Relaxed structures: Sr2ZnPAs

In Sr2ZnPAs, every P atom was replaced by Sb or Bi. Each began in the structure of Sr2ZnPAs, and the atoms and the lattice relaxed within its symmetry.

Sr2ZnPAs (Cmc21), relaxed in r2SCAN:
{"group": "Cmc2_1", "cell": {"a": 4.255, "b": 16.217, "c": 7.61}, "sites": [["As", "4a", 0, 0.4359, 0.299], ["P", "4a", 0, 0.164, 0.2251], ["Sr", "4a", 0, 0.0352, 0.5021], ["Sr", "4a", 0, 0.21, 0.8428], ["Zn", "4a", 0, 0.4052, 0.65]]}

Sr2ZnPAs (Cmc21), relaxed in r2SCAN+D4:
{"group": "Cmc2_1", "cell": {"a": 4.244, "b": 16.164, "c": 7.576}, "sites": [["As", "4a", 0, 0.4357, 0.2011], ["P", "4a", 0, 0.1642, 0.2745], ["Sr", "4a", 0, 0.0353, 0.9977], ["Sr", "4a", 0, 0.2101, 0.6576], ["Zn", "4a", 0, 0.4051, 0.8501]]}

Sr2ZnPAs (Cmc21), relaxed in HSEsol:
{"group": "Cmc2_1", "cell": {"a": 4.224, "b": 16.021, "c": 7.535}, "sites": [["As", "4a", 0, 0.4364, 0.201], ["P", "4a", 0, 0.1645, 0.2753], ["Sr", "4a", 0, 0.0358, 0.9981], ["Sr", "4a", 0, 0.2101, 0.6575], ["Zn", "4a", 0, 0.4062, 0.8491]]}

Sr2ZnSbAs (Cmc21), relaxed in r2SCAN:
{"group": "Cmc2_1", "cell": {"a": 4.427, "b": 18.601, "c": 7.33}, "sites": [["As", "4a", 0, 0.4278, 0.1904], ["Sb", "4a", 0, 0.1653, 0.2188], ["Sr", "4a", 0, 0.012, 0.9661], ["Sr", "4a", 0, 0.1945, 0.7177], ["Zn", "4a", 0, 0.3738, 0.8879]]}

Sr2ZnSbAs (Cmc21), relaxed in r2SCAN+D4:
{"group": "Cmc2_1", "cell": {"a": 4.417, "b": 18.525, "c": 7.29}, "sites": [["As", "4a", 0, 0.4279, 0.1914], ["Sb", "4a", 0, 0.1656, 0.2181], ["Sr", "4a", 0, 0.0121, 0.9668], ["Sr", "4a", 0, 0.1945, 0.7178], ["Zn", "4a", 0, 0.3743, 0.8869]]}

Sr2ZnBiAs (Cmc21), relaxed in r2SCAN:
{"group": "Cmc2_1", "cell": {"a": 4.475, "b": 18.765, "c": 7.407}, "sites": [["As", "4a", 0, 0.4281, 0.1914], ["Bi", "4a", 0, 0.1657, 0.2135], ["Sr", "4a", 0, 0.0095, 0.9626], ["Sr", "4a", 0, 0.1926, 0.7181], ["Zn", "4a", 0, 0.3724, 0.8954]]}

Sr2ZnBiAs (Cmc21), relaxed in r2SCAN+D4:
{"group": "Cmc2_1", "cell": {"a": 4.465, "b": 18.691, "c": 7.367}, "sites": [["As", "4a", 0, 0.4283, 0.1924], ["Bi", "4a", 0, 0.166, 0.2128], ["Sr", "4a", 0, 0.0097, 0.9635], ["Sr", "4a", 0, 0.1927, 0.7179], ["Zn", "4a", 0, 0.373, 0.8945]]}

Sr2ZnBiAs (Cmc21), relaxed in HSEsol:
{"group": "Cmc2_1", "cell": {"a": 4.441, "b": 18.542, "c": 7.314}, "sites": [["As", "4a", 0, 0.4291, 0.307], ["Bi", "4a", 0, "1/6", 0.2868], ["Sr", "4a", 0, 0.0107, 0.5339], ["Sr", "4a", 0, 0.1923, 0.7825], ["Zn", "4a", 0, 0.3746, 0.6088]]}
